Relaxed structures: Ti2InN

Films of Ti2InN with (11-20) faces were cut to different thicknesses. Each has the bulk's composition, and bare surfaces. The in-plane lattice was held at the bulk's, and all atoms relaxed.

The (11-20) surface of Ti2InN (P63/mmc), 4.6 Å film, relaxed in r2SCAN:
24
Lattice="14.0129 0 0 0 5.3179 0 0 0 16.0524" pbc="T T F"
In 10.51 0.655 6.382
In 3.503 4.663 6.382
Ti 1.062 1.045 6.634
Ti 5.945 1.045 6.634
N 0 2.659 6.601
N 7.006 2.659 6.601
Ti 8.068 4.273 6.634
Ti 12.951 4.273 6.634
N 0 0 8.026
N 7.006 0 8.026
Ti 8.149 1.731 8.026
Ti 12.871 1.731 8.026
In 3.503 1.998 8.026
In 10.51 3.32 8.026
Ti 1.142 3.587 8.026
Ti 5.864 3.587 8.026
Ti 1.062 1.045 9.418
Ti 5.945 1.045 9.418
Ti 8.068 4.273 9.418
Ti 12.951 4.273 9.418
N 0 2.659 9.452
N 7.006 2.659 9.452
In 10.51 0.655 9.67
In 3.503 4.663 9.67

The (11-20) surface of Ti2InN (P63/mmc), 4.6 Å film, relaxed in PBEsol:
24
Lattice="13.8864 0 0 0 5.2869 0 0 0 16.0524" pbc="T T F"
In 10.415 0.673 6.395
In 3.472 4.614 6.395
Ti 1.048 1.029 6.639
Ti 5.895 1.029 6.639
N 0 2.643 6.603
N 6.943 2.643 6.603
Ti 7.991 4.258 6.639
Ti 12.838 4.258 6.639
N 0 0 8.026
N 6.943 0 8.026
Ti 8.075 1.722 8.026
Ti 12.754 1.722 8.026
In 3.472 1.963 8.026
In 10.415 3.323 8.026
Ti 1.132 3.565 8.026
Ti 5.811 3.565 8.026
Ti 1.048 1.029 9.413
Ti 5.895 1.029 9.413
N 0 2.643 9.449
N 6.943 2.643 9.449
Ti 7.991 4.258 9.413
Ti 12.838 4.258 9.413
In 10.415 0.673 9.657
In 3.472 4.614 9.657

The (11-20) surface of Ti2InN (P63/mmc), 6.1 Å film, relaxed in r2SCAN:
32
Lattice="14.0129 0 0 0 5.3179 0 0 0 17.5786" pbc="T T F"
In 10.51 0.676 6.442
In 3.503 4.642 6.442
Ti 1.012 1.008 6.564
Ti 5.994 1.008 6.564
N 0 2.659 6.631
N 7.006 2.659 6.631
Ti 8.018 4.31 6.564
Ti 13.001 4.31 6.564
In 3.503 1.939 7.895
In 10.51 3.379 7.895
N 0 0 8.003
N 7.006 0 8.003
Ti 8.128 1.743 8.052
Ti 12.891 1.743 8.052
Ti 1.122 3.575 8.052
Ti 5.885 3.575 8.052
Ti 1.122 0.916 9.526
Ti 5.885 0.916 9.526
Ti 8.128 4.402 9.526
Ti 12.891 4.402 9.526
N 0 2.659 9.575
N 7.006 2.659 9.575
In 10.51 0.72 9.683
In 3.503 4.598 9.683
N 0 0 10.947
N 7.006 0 10.947
Ti 8.018 1.651 11.014
Ti 13.001 1.651 11.014
Ti 1.012 3.667 11.014
Ti 5.994 3.667 11.014
In 3.503 1.983 11.136
In 10.51 3.335 11.136

The (11-20) surface of Ti2InN (P63/mmc), 6.1 Å film, relaxed in PBEsol:
32
Lattice="13.8864 0 0 0 5.2869 0 0 0 17.5786" pbc="T T F"
In 10.415 0.691 6.455
In 3.472 4.596 6.455
Ti 1.016 1.01 6.594
Ti 5.927 1.01 6.594
N 0 2.643 6.637
N 6.943 2.643 6.637
Ti 7.959 4.277 6.594
Ti 12.871 4.277 6.594
In 3.472 1.92 7.908
In 10.415 3.367 7.908
N 0 0 8.006
N 6.943 0 8.006
Ti 8.054 1.731 8.062
Ti 12.776 1.731 8.062
Ti 1.111 3.556 8.062
Ti 5.833 3.556 8.062
Ti 1.111 0.913 9.516
Ti 5.833 0.913 9.516
Ti 8.054 4.374 9.516
Ti 12.776 4.374 9.516
N 0 2.643 9.572
N 6.943 2.643 9.572
In 10.415 0.724 9.671
In 3.472 4.563 9.671
N 0 0 10.942
N 6.943 0 10.942
Ti 7.959 1.633 10.985
Ti 12.871 1.633 10.985
Ti 1.016 3.654 10.985
Ti 5.927 3.654 10.985
In 3.472 1.952 11.124
In 10.415 3.334 11.124

The (11-20) surface of Ti2InN (P63/mmc), 7.6 Å film, relaxed in r2SCAN:
40
Lattice="14.0129 0 0 0 5.3179 0 0 0 19.1048" pbc="T T F"
In 10.51 0.732 6.359
In 3.503 4.586 6.359
Ti 1.019 1 6.573
Ti 5.988 1 6.573
N 0 2.659 6.609
N 7.006 2.659 6.609
Ti 8.025 4.318 6.573
Ti 12.994 4.318 6.573
In 3.503 1.898 7.862
In 10.51 3.42 7.862
N 0 0 8.028
N 7.006 0 8.028
Ti 8.135 1.744 8.009
Ti 12.885 1.744 8.009
Ti 1.128 3.574 8.009
Ti 5.878 3.574 8.009
In 10.51 0.824 9.552
Ti 1.096 0.902 9.552
Ti 5.911 0.902 9.552
N 0 2.659 9.552
N 7.006 2.659 9.552
Ti 8.102 4.416 9.552
Ti 12.917 4.416 9.552
In 3.503 4.494 9.552
N 0 0 11.077
N 7.006 0 11.077
Ti 8.135 1.744 11.096
Ti 12.885 1.744 11.096
Ti 1.128 3.574 11.096
Ti 5.878 3.574 11.096
In 3.503 1.898 11.243
In 10.51 3.42 11.243
Ti 1.019 1 12.532
Ti 5.988 1 12.532
N 0 2.659 12.496
N 7.006 2.659 12.496
Ti 8.025 4.318 12.532
Ti 12.994 4.318 12.532
In 10.51 0.732 12.746
In 3.503 4.586 12.746

The (11-20) surface of Ti2InN (P63/mmc), 7.6 Å film, relaxed in PBEsol:
40
Lattice="13.8864 0 0 0 5.2869 0 0 0 19.1048" pbc="T T F"
In 10.415 0.746 6.377
In 3.472 4.541 6.377
Ti 1.021 0.999 6.604
Ti 5.922 0.999 6.604
N 0 2.643 6.619
N 6.943 2.643 6.619
Ti 7.964 4.288 6.604
Ti 12.865 4.288 6.604
In 3.472 1.879 7.883
In 10.415 3.407 7.883
N 0 0 8.033
N 6.943 0 8.033
Ti 8.059 1.732 8.024
Ti 12.77 1.732 8.024
Ti 1.116 3.554 8.024
Ti 5.827 3.554 8.024
In 10.415 0.817 9.552
Ti 1.082 0.896 9.552
Ti 5.862 0.896 9.552
N 0 2.643 9.552
N 6.943 2.643 9.552
Ti 8.025 4.391 9.552
Ti 12.805 4.391 9.552
In 3.472 4.47 9.552
N 0 0 11.072
N 6.943 0 11.072
Ti 8.059 1.732 11.08
Ti 12.77 1.732 11.08
Ti 1.116 3.554 11.08
Ti 5.827 3.554 11.08
In 3.472 1.879 11.222
In 10.415 3.407 11.222
Ti 1.021 0.999 12.501
Ti 5.922 0.999 12.501
N 0 2.643 12.486
N 6.943 2.643 12.486
Ti 7.964 4.288 12.501
Ti 12.865 4.288 12.501
In 10.415 0.746 12.728
In 3.472 4.541 12.728
